Relaxed structures: CaMg3H8

Hydrostatic pressure was applied to CaMg3H8. The atoms and the lattice relaxed at each pressure.

CaMg3H8 (Immm), relaxed in PBE+D3(BJ) (SIESTA):
{"group": "Immm", "cell": {"a": 6.318, "b": 6.358, "c": 6.633}, "sites": [["Ca", "2c", 0, 0, 0.5], ["H", "4i", 0, 0, 0.1798], ["H", "4j", 0, 0.5, 0.1878], ["H", "8n", 0.2009, 0.2747, 0.5], ["Mg", "2b", 0, 0.5, 0.5], ["Mg", "4g", 0, 0.2419, 0]]}

CaMg3H8 (Immm), at 1.5 GPa, relaxed in PBEsol (VASP):
{"group": "Immm", "cell": {"a": 6.278, "b": 6.32, "c": 6.581}, "sites": [["Ca", "2c", 0, 0, 0.5], ["H", "4i", 0, 0, 0.1783], ["H", "4j", 0, 0.5, 0.188], ["H", "8n", 0.2013, 0.2759, 0.5], ["Mg", "2b", 0, 0.5, 0.5], ["Mg", "4g", 0, 0.2427, 0]]}

CaMg3H8 (Immm), at 1.5 GPa, relaxed in PBE+D3(BJ) (SIESTA):
{"group": "Immm", "cell": {"a": 6.236, "b": 6.325, "c": 6.543}, "sites": [["Ca", "2c", 0, 0, 0.5], ["H", "4i", 0, 0, 0.1794], ["H", "4j", 0, 0.5, 0.1879], ["H", "8n", 0.2006, 0.2746, 0.5], ["Mg", "2b", 0, 0.5, 0.5], ["Mg", "4g", 0, 0.2422, 0]]}

CaMg3H8 (Immm), at 3 GPa, relaxed in PBEsol (VASP):
{"group": "Immm", "cell": {"a": 6.206, "b": 6.29, "c": 6.501}, "sites": [["Ca", "2c", 0, 0, 0.5], ["H", "4i", 0, 0, 0.1779], ["H", "4j", 0, 0.5, 0.188], ["H", "8n", 0.201, 0.2757, 0.5], ["Mg", "2b", 0, 0.5, 0.5], ["Mg", "4g", 0, 0.243, 0]]}

CaMg3H8 (Immm), at 3 GPa, relaxed in PBE+D3(BJ) (SIESTA):
{"group": "Immm", "cell": {"a": 6.163, "b": 6.296, "c": 6.464}, "sites": [["Ca", "2c", 0, 0, 0.5], ["H", "4i", 0, 0, 0.1789], ["H", "4j", 0, 0.5, 0.1879], ["H", "8n", 0.2003, 0.2744, 0.5], ["Mg", "2b", 0, 0.5, 0.5], ["Mg", "4g", 0, 0.2424, 0]]}

CaMg3H8 (Immm), at 4.5 GPa, relaxed in PBEsol (VASP):
{"group": "Immm", "cell": {"a": 6.14, "b": 6.264, "c": 6.428}, "sites": [["Ca", "2c", 0, 0, 0.5], ["H", "4i", 0, 0, 0.1774], ["H", "4j", 0, 0.5, 0.188], ["H", "8n", 0.2007, 0.2756, 0.5], ["Mg", "2b", 0, 0.5, 0.5], ["Mg", "4g", 0, 0.2433, 0]]}

CaMg3H8 (Immm), at 4.5 GPa, relaxed in PBE+D3(BJ) (SIESTA):
{"group": "Immm", "cell": {"a": 6.096, "b": 6.272, "c": 6.391}, "sites": [["Ca", "2c", 0, 0, 0.5], ["H", "4i", 0, 0, 0.1783], ["H", "4j", 0, 0.5, 0.1878], ["H", "8n", 0.1999, 0.2742, 0.5], ["Mg", "2b", 0, 0.5, 0.5], ["Mg", "4g", 0, 0.2427, 0]]}

CaMg3H8 (Immm), at 6 GPa, relaxed in PBEsol (VASP):
{"group": "Immm", "cell": {"a": 6.078, "b": 6.241, "c": 6.362}, "sites": [["Ca", "2c", 0, 0, 0.5], ["H", "4i", 0, 0, 0.1769], ["H", "4j", 0, 0.5, 0.1879], ["H", "8n", 0.2003, 0.2754, 0.5], ["Mg", "2b", 0, 0.5, 0.5], ["Mg", "4g", 0, 0.2436, 0]]}

CaMg3H8 (Immm), at 6 GPa, relaxed in PBE+D3(BJ) (SIESTA):
{"group": "Immm", "cell": {"a": 6.035, "b": 6.249, "c": 6.326}, "sites": [["Ca", "2c", 0, 0, 0.5], ["H", "4i", 0, 0, 0.1778], ["H", "4j", 0, 0.5, 0.1877], ["H", "8n", 0.1995, 0.2741, 0.5], ["Mg", "2b", 0, 0.5, 0.5], ["Mg", "4g", 0, 0.243, 0]]}
